Relaxed structures: Se

In pure Se, one Se atom in 27 was replaced by S or Sb. All runs used one cell of 27 atoms, in which the atoms and the lattice relaxed.

S substituting for Se in Se (P3121), 1 in 27, relaxed in PBEsol (VASP):
27
Lattice="-6.075 3.477 5.101 -6.075 -3.477 -5.101 0 -6.9725 5.1157" pbc="T T T"
Se -5.036 -3.479 -3.399
Se -6.549 -2.602 -1.705
Se -6.562 -4.347 -0.005
Se -8.607 -0.872 -0.016
Se -4.561 -0.864 0.068
Se -7.071 -6.956 1.713
Se -3.043 -6.967 1.737
Se -9.118 -3.487 1.682
Se -5.055 -3.501 1.714
Se -0.996 -3.498 1.706
Se -7.115 -0.002 1.702
S -3.222 -0.002 1.702
Se -4.561 0.86 3.336
Se -8.6 -6.085 3.408
Se -4.56 -6.096 3.441
Se -10.621 -2.615 3.401
Se -6.585 -2.62 3.403
Se -2.513 -2.631 3.407
Se -8.607 0.868 3.42
Se -10.621 -4.361 5.118
Se -6.585 -4.356 5.117
Se -2.513 -4.345 5.112
Se -8.6 -0.891 5.112
Se -4.56 -0.88 5.079
Se -6.549 2.598 5.109
Se -5.055 -3.475 6.805
Se -6.562 -2.629 8.525

Sb substituting for Se in Se (P3121), 1 in 27, relaxed in PBEsol (VASP):
27
Lattice="-6.0713 3.5407 5.1833 -6.0713 -3.5407 -5.1833 0 -6.9517 5.0848" pbc="T T T"
Se -5.067 -3.526 -3.466
Se -6.562 -2.654 -1.733
Se -4.553 -7.867 -0.064
Se -4.578 -0.915 -0.067
Se -6.624 -4.434 -0.026
Se -8.601 -0.887 0.035
Se -3.043 -6.97 1.629
Se -1.062 -3.426 1.621
Se -7.133 -7.038 1.714
Se -9.114 -3.494 1.706
Se -5.086 -3.5 1.659
Se -7.07 0.014 1.717
Sb -2.819 0.014 1.717
Se -2.566 -2.392 3.176
Se -8.608 -6.097 3.417
Se -4.509 -6.082 3.361
Se -10.625 -2.596 3.399
Se -6.55 -2.601 3.392
Se -8.601 0.916 3.398
Se -4.578 0.944 3.501
Se -6.55 -4.322 5.126
Se -8.608 -0.826 5.102
Se -4.509 -0.841 5.157
Se -6.562 2.683 5.167
Se -2.566 -4.531 5.343
Se -5.086 -3.422 6.859
Se -6.624 -2.489 8.545

Sb substituting for Se in Se (P3121), 1 in 27, relaxed in r2SCAN+D4 (VASP):
27
Lattice="-6.4931 3.7547 5.1063 -6.4931 -3.7547 -5.1063 0 -7.3719 5.0094" pbc="T T T"
Se -5.565 -3.739 -3.415
Se -6.991 -2.908 -1.683
Se -4.828 -8.255 -0.061
Se -4.779 -0.889 -0.08
Se -7.046 -4.645 -0.008
Se -9.109 -0.893 0.083
Se -3.335 -7.371 1.573
Se -5.557 -3.725 1.631
Se -1.292 -3.546 1.599
Se -7.785 -7.55 1.687
Se -9.828 -3.725 1.713
Se -7.606 0.015 1.691
Sb -3.028 0.015 1.691
Se -2.767 -2.464 3.058
Se -4.751 -6.542 3.294
Se -11.322 -2.841 3.346
Se -6.955 -2.835 3.341
Se -9.109 0.923 3.3
Se -9.16 -6.61 3.384
Se -4.779 0.92 3.463
Se -9.16 -0.732 5.008
Se -6.955 -4.507 5.051
Se -4.751 -0.799 5.098
Se -6.991 2.938 5.066
Se -2.767 -4.877 5.334
Se -5.557 -3.616 6.761
Se -7.046 -2.696 8.4
